Relaxed structures: Na2HSI

In Na2HSI, one S atom in 6 was replaced by As, Se or Bi. All runs used one cell of 30 atoms, in which the atoms and the lattice relaxed.

Na2HSI (P-1), relaxed in HSE06:
{"group": "P-1", "cell": {"a": 4.528, "b": 7.183, "c": 7.878, "alpha": 68.53, "beta": 89.99, "gamma": 89.99}, "sites": [["H", "2i", 0.2499, 0.203, 0.185], ["I", "2i", 0.25, 0.503, 0.7488], ["Na", "2i", 0.25, 0.2002, 0.5278], ["Na", "2i", 0.25, 0.7945, 0.9964], ["S", "2i", 0.25, 0.0016, 0.2494]]}

Na2HSI (P-1), relaxed in PBEsol (doubtful: it relaxed to a cell whose proportions differ from the given one's by over 8%):
{"group": "P-1", "cell": {"a": 4.486, "b": 7.04, "c": 7.806, "alpha": 68.33, "beta": 89.99, "gamma": 89.99}, "sites": [["H", "2i", 0.2499, 0.2118, 0.1828], ["I", "2i", 0.25, 0.5036, 0.749], ["Na", "2i", 0.25, 0.1987, 0.5275], ["Na", "2i", 0.25, 0.7964, 0.9949], ["S", "2i", 0.25, 0.0033, 0.2491]]}

Na2HSI (started in P-1), relaxed in r2SCAN:
{"group": "P2_1/m", "cell": {"a": 7.154, "b": 4.505, "c": 7.831, "beta": 111.43}, "sites": [["H", "2e", 0.2037, 0.75, 0.8156], ["I", "2e", 0.4974, 0.25, 0.7486], ["Na", "2e", 0.2013, 0.75, 0.4741], ["Na", "2e", 0.2053, 0.25, 0.9949], ["S", "2e", 0.0015, 0.75, 0.7505]]}

Se substituting for S in Na2HSI (P-1), 1 in 6, relaxed in HSE06:
30
Lattice="7.2052 -4.549 -0.0138 -4.3177 -0.0002 -7.3541 7.2037 9.0957 -0.0126" pbc="T T T"
Na 4.379 5.663 -7.367
Na 1.387 -1.134 -7.35
Na 1.404 3.407 -7.342
Na 8.536 3.407 -7.284
H 0.898 1.124 -6.015
H 8.1 1.1 -6.004
H 8.107 5.727 -6.024
I -1.415 -1.137 -5.504
I 5.788 -1.12 -5.533
S 2.16 1.149 -5.544
I 5.771 3.393 -5.52
S 2.153 5.675 -5.509
S 9.361 5.681 -5.534
Na 2.98 -1.13 -3.916
Na 2.962 3.407 -3.884
Na 10.192 3.405 -3.9
Na 7.139 1.137 -3.48
Na -0.105 1.217 -3.52
Na 7.108 5.603 -3.527
I 4.324 1.149 -1.862
I 4.301 5.675 -1.853
I 11.514 5.678 -1.866
Se 7.89 7.96 -1.871
S 7.932 -1.125 -1.844
S 7.94 3.395 -1.845
H 1.996 3.413 -1.378
H 9.211 3.421 -1.4
H 2.06 -1.145 -1.332
Na 8.684 1.138 -0.061
Na 1.493 1.159 -0.005

Se substituting for S in Na2HSI (P-1), 1 in 6, relaxed in PBEsol (doubtful: it relaxed to a cell whose proportions differ from the given one's by over 8%):
30
Lattice="7.0546 -4.5089 -0.0433 -4.1972 -0.0002 -7.2593 7.053 9.0153 -0.042" pbc="T T T"
Na 1.4 -1.125 -7.263
Na 1.415 3.381 -7.258
Na 8.397 3.376 -7.229
H 0.851 1.114 -5.976
H 7.899 1.09 -5.988
H 7.908 5.68 -6.013
I 5.696 -1.107 -5.506
S 2.127 1.138 -5.494
I 5.671 3.356 -5.481
S 2.12 5.625 -5.461
S 9.178 5.632 -5.517
I -1.356 -1.127 -5.446
Na 2.928 -1.12 -3.882
Na 9.983 3.376 -3.898
Na 2.903 3.378 -3.849
Na 7.011 1.127 -3.476
Na -0.076 1.204 -3.49
Na 6.984 5.554 -3.524
S 7.785 -1.116 -1.857
I 4.233 1.135 -1.852
S 7.795 3.367 -1.856
I 11.277 5.625 -1.893
Se 7.735 7.89 -1.885
I 4.217 5.633 -1.848
H 2.015 3.385 -1.355
H 9.082 3.387 -1.406
H 2.072 -1.139 -1.312
Na 8.495 1.127 -0.106
Na 8.508 5.611 -0.062
Na 1.455 1.149 -0.026

Se substituting for S in Na2HSI (P-1), 1 in 6, relaxed in r2SCAN:
30
Lattice="7.1781 -4.5272 -0.0069 -4.3087 -0.0005 -7.3153 7.1761 9.0514 -0.0048" pbc="T T T"
Na 1.374 -1.13 -7.289
Na 1.388 3.393 -7.286
Na 8.496 3.39 -7.224
H 0.889 1.12 -5.983
H 8.061 1.098 -5.967
H 8.068 5.695 -5.985
I -1.42 -1.133 -5.47
I 5.758 -1.116 -5.496
S 2.147 1.142 -5.506
I 5.739 3.373 -5.48
S 2.139 5.648 -5.474
S 9.32 5.654 -5.492
Na 2.974 -1.125 -3.873
Na 10.148 3.39 -3.853
Na 2.948 3.39 -3.842
Na 7.103 1.13 -3.469
Na -0.108 1.206 -3.514
Na 7.074 5.581 -3.513
Se 7.856 7.921 -1.853
S 7.9 -1.121 -1.827
I 4.308 1.141 -1.845
S 7.907 3.38 -1.829
I 4.286 5.65 -1.841
I 11.472 5.653 -1.847
H 1.988 3.397 -1.363
H 9.175 3.401 -1.377
H 2.051 -1.14 -1.319
Na 8.656 1.131 -0.062
Na 1.493 1.153 -0.016
Na 8.669 5.634 -0.016

Bi substituting for S in Na2HSI (P-1), 1 in 6, spin-polarized, relaxed in HSE06:
30
Lattice="7.2641 -4.6243 -0.0238 -4.3414 0 -7.5229 7.1911 9.1325 0.0144" pbc="T T T"
Na -2.84 1.103 -7.487
Na 1.43 3.348 -7.47
Na 8.451 3.431 -7.186
Na 4.506 5.554 -7.242
H 0.918 1.024 -6.069
H 0.964 5.572 -6.073
H 8.167 5.86 -6.073
I 5.841 -1.189 -5.688
S 2.204 1.118 -5.68
I -1.391 -1.137 -5.641
I 5.758 3.223 -5.585
S 9.411 5.644 -5.605
S 2.18 5.638 -5.498
Na 3.03 -1.183 -4.029
Na 2.96 3.325 -3.904
Na 10.351 3.323 -3.913
Na 7.157 5.289 -3.72
Na -0.227 1.336 -3.643
Na 7.249 1.042 -3.51
H 1.44 0.054 -2.335
S 7.985 -1.215 -1.862
I 4.446 1.139 -1.89
Bi 7.687 7.704 -1.859
S 7.999 3.304 -1.816
I 4.35 5.649 -1.84
I 11.503 5.676 -1.83
H 9.286 3.501 -1.473
H 1.999 3.347 -1.419
Na 8.735 1.054 -0.11
Na 5.746 -1.155 -0.018

Bi substituting for S in Na2HSI (P-1), 1 in 6, spin-polarized, relaxed in PBEsol (doubtful):
30
Lattice="6.9403 -4.3446 0.001 -4.182 -0.0136 -7.5043 7.2155 9.1242 -0.1361" pbc="T T T"
Na -2.661 1.111 -7.48
Na 1.534 3.466 -7.468
Na 4.49 5.629 -7.46
Na 8.301 3.721 -7.286
H 0.884 1.232 -6.119
H 7.93 1.381 -6.081
H 8.062 6.392 -5.879
I 5.846 7.995 -5.778
I 5.694 -0.936 -5.71
S 2.187 1.166 -5.725
I 5.652 3.338 -5.684
S 9.3 5.832 -5.724
S 2.264 5.657 -5.601
Na 2.988 -1.067 -4.017
Na 2.958 3.363 -3.998
Na 10.131 3.573 -4.005
Na 7.015 5.385 -3.838
Na -0.129 1.302 -3.683
Na 7.089 1.272 -3.558
H 1.603 0.083 -2.205
I 11.301 5.85 -1.986
Bi 7.671 7.808 -2.045
S 7.759 -0.986 -1.915
I 4.376 1.279 -1.911
S 7.857 3.479 -1.89
I 4.392 5.689 -1.93
H 2.116 3.1 -1.572
H 9.184 3.452 -1.577
Na 8.494 1.188 -0.199
Na 5.566 -1.029 -0.042

Bi substituting for S in Na2HSI (P-1), 1 in 6, spin-polarized, relaxed in r2SCAN:
30
Lattice="7.2391 -4.5928 -0.02 -4.3334 -0.0049 -7.4763 7.1734 9.0814 0.0229" pbc="T T T"
Na 1.403 -1.165 -7.458
Na -2.821 1.1 -7.446
Na 1.421 3.341 -7.404
Na 4.488 5.503 -7.226
Na 8.416 3.395 -7.132
H 0.911 1.021 -6.043
H 0.936 5.535 -6.027
H 8.135 5.799 -6.041
I -1.397 -1.154 -5.602
I 5.815 -1.179 -5.638
S 2.19 1.114 -5.631
S 9.381 5.615 -5.562
I 5.727 3.198 -5.539
S 2.162 5.608 -5.475
Na 3.036 -1.176 -3.975
Na 2.95 3.315 -3.856
Na 10.293 3.322 -3.877
Na 7.108 5.293 -3.711
Na -0.201 1.305 -3.633
Na 7.21 1.039 -3.491
H 1.456 0.073 -2.316
I 4.434 1.132 -1.859
S 7.963 -1.206 -1.841
S 7.973 3.302 -1.803
I 4.329 5.621 -1.826
I 11.482 5.645 -1.812
Bi 7.684 7.67 -1.832
H 9.263 3.469 -1.456
H 2.002 3.334 -1.4
Na 8.707 1.05 -0.1
